Relaxed structures: LaC2

Films of LaC2 with (001) faces were cut to different thicknesses. Each has the bulk's composition, and bare surfaces. The in-plane lattice was held at the bulk's, and all atoms relaxed.

The (001) surface of LaC2 (I4/mmm), 6.5 Å film, relaxed in PBEsol (GPAW):
6
Lattice="3.8888 0 0 0 3.8888 0 0 0 17.5597" pbc="T T F"
C 0 0 6.558
La 1.944 1.944 7.225
C 0 0 7.853
C 1.944 1.944 9.706
La 0 0 10.335
C 1.944 1.944 11.002

The (001) surface of LaC2 (I4/mmm), 9.8 Å film, relaxed in PBEsol (GPAW):
9
Lattice="3.8888 0 0 0 3.8888 0 0 0 20.8242" pbc="T T F"
C 0 0 6.52
La 1.944 1.944 7.259
C 0 0 7.808
C 1.944 1.944 9.758
La 0 0 10.412
C 1.944 1.944 11.066
C 0 0 13.016
La 1.944 1.944 13.565
C 0 0 14.304

The (001) surface of LaC2 (I4/mmm), 13.1 Å film, relaxed in PBEsol (GPAW):
12
Lattice="3.8888 0 0 0 3.8888 0 0 0 24.0887" pbc="T T F"
C 0 0 6.535
La 1.944 1.944 7.242
C 0 0 7.825
C 1.944 1.944 9.733
La 0 0 10.426
C 1.944 1.944 11.033
C 0 0 13.056
La 1.944 1.944 13.663
C 0 0 14.356
C 1.944 1.944 16.264
La 0 0 16.846
C 1.944 1.944 17.553
